Orthorhombic RbKCu2C4 from first principles

RbKCu2C4 was built from KCuC2 (P42/mmc) by making a 2 + 2 superlattice of K and Rb (001) planes.

How was it computed?
We optimised the atoms and lattice with plane-wave HSE06 in VASP, keeping the symmetry. For comparison we relaxed it with r2SCAN (VASP) and the machine-learned potential PET-OMat-S.

Computing times, on virtual CPUs of a shared AMD EPYC server
Method | k-points | One run
HSE06 (VASP) | 3×3×1 | 7.6 min on 4 CPUs
r2SCAN (VASP) | 5×5×2 | 4.6 min on 6 CPUs
HSE06+BSE (VASP) | 5×5×2 | 33 min on 16 CPUs
PET-OMat-S | n/a | under 1 s on 1 CPU
One run is the wall time to compute the 16-atom cell from scratch, at fixed geometry with those k-points, plus any analysis of its bands, orbitals and charges, which differs between methods. Semilocal runs correct the energies, forces and stresses of HSE06 (VASP) for a coarse k-mesh, and a single run's time leaves them out. The time of a method with +BSE in its name includes its semilocal bands and screening, but not the run whose gap it borrows.

The formation energy's elemental references include diamond-cubic C. Optical values are for the mean permittivity over polarisations, from direct transitions, broadened by 0.1 eV or more, and lack excitons, local fields and phonons. They have a k-mesh of their own (8×8×4), which can leave them a few per cent off. For HSE06 they come from its own bands, often on a coarser mesh. The onset of absorption is not the band gap. In tests on known crystals, it was typically 23% too low in PBEsol and 8% too low in r2SCAN, but 9% too high with the hybrid HSE06. The HSE06 k-mesh is coarse, which can put its gap about 0.05 eV off.

Where are the atoms?
{"space_group": "Pmmm (No. 47)", "abc_angstrom": [4.934, 4.935, 16.327], "angles": [90, 90, 90], "sites": [["C", "2k", 0.1257, 0.5, 0], ["C", "2l", 0.1258, 0.5, 0.5], ["C", "4v", 0.5, 0.1258, 0.2628], ["Rb", "2q", 0, 0, 0.1306], ["K", "2q", 0, 0, 0.3804], ["Cu", "2t", 0.5, 0.5, 0.2637], ["Cu", "1f", 0.5, 0.5, 0], ["Cu", "1h", 0.5, 0.5, 0.5]]}

What does the calculation predict?
Band gap (eV): HSE06 gives 3.24, r2SCAN gives 1.99
Formation energy (eV/atom): HSE06 gives 0.235, r2SCAN gives 0.173, PET-OMat-S gives 0.208
Volume per atom (Å³): HSE06 gives 24.85, r2SCAN gives 23.71, PET-OMat-S gives 24.28
Onset of strong absorption (10 per μm), in eV: HSE06 gives 3.62, r2SCAN gives 2.40

In HSE06 the gap is direct in this ordered cell. PBEsol in the program GPAW disagrees on the formation energy, giving 0.376 eV/atom. Excitons were added by the Bethe-Salpeter equation (HSE06+BSE, in VASP), on r2SCAN bands moved rigidly to the gap of HSE06. A supercell's folded zone can make an indirect gap and its exciton count as direct. In tests, such excitons' binding energies lay 10 to 90% above those of published calculations. The ions are held still. In a polar crystal their screening weakens the real binding, at times severalfold if it is well under 1 eV. HSE06's gap is often 1 to 3 eV too narrow in a wide-gap crystal, and about 1 eV in a thin film, which puts the excitons too low by as much, and an index up to 15% too high. In HSE06+BSE, the lowest direct exciton's binding energy is 0.90 eV, the lowest bright exciton's energy is 2.45 eV and the onset of strong absorption is 2.46 eV. The binding energy counts from the smallest direct gap, and that exciton is dark or weak.

What is known of its stability?
At 0 K, PET-OMat-S finds it unstable, with imaginary vibration in a supercell of 64 atoms (down to 41i cm⁻¹). In HSE06 it is unstable against its elements.